Relaxed structures: Si3GeSn2

In Si3GeSn2, every Si atom was replaced by Nb, Hf or Pb. Each began in the structure of Si3GeSn2, and the atoms and the lattice relaxed within its symmetry.

Si3GeSn2 (P3m1), relaxed in rev-vdW-DF2 (VASP):
{"group": "P3m1", "cell": {"a": 4.169, "c": 10.181}, "sites": [["Ge", "1a", 0, 0, 0.4919], ["Si", "1a", 0, 0, 0.7295], ["Si", "1c", "2/3", "1/3", 0.1894], ["Si", "1c", "2/3", "1/3", 0.4206], ["Sn", "1b", "1/3", "2/3", 0.0986], ["Sn", "1b", "1/3", "2/3", 0.8199]]}

Hf3GeSn2 (P-6m2), relaxed in rev-vdW-DF2 (VASP):
{"group": "P-6m2", "cell": {"a": 3.905, "c": 10.412}, "sites": [["Ge", "1a", 0, 0, 0], ["Hf", "1b", 0, 0, 0.5], ["Hf", "2i", "2/3", "1/3", 0.1552], ["Sn", "2h", "1/3", "2/3", 0.3256]]}

Pb3GeSn2 (P3m1), relaxed in PBE (GPAW):
{"group": "P3m1", "cell": {"a": 4.728, "c": 11.693}, "sites": [["Ge", "1a", 0, 0, 0.5021], ["Pb", "1a", 0, 0, 0.7396], ["Pb", "1c", "2/3", "1/3", 0.1691], ["Pb", "1c", "2/3", "1/3", 0.4301], ["Sn", "1b", "1/3", "2/3", 0.0769], ["Sn", "1b", "1/3", "2/3", 0.8322]]}

Pb3GeSn2 (P3m1), relaxed in rev-vdW-DF2 (VASP):
{"group": "P3m1", "cell": {"a": 4.706, "c": 11.643}, "sites": [["Ge", "1a", 0, 0, 0.5016], ["Pb", "1a", 0, 0, 0.7392], ["Pb", "1c", "2/3", "1/3", 0.1696], ["Pb", "1c", "2/3", "1/3", 0.4304], ["Sn", "1b", "1/3", "2/3", 0.0769], ["Sn", "1b", "1/3", "2/3", 0.8323]]}
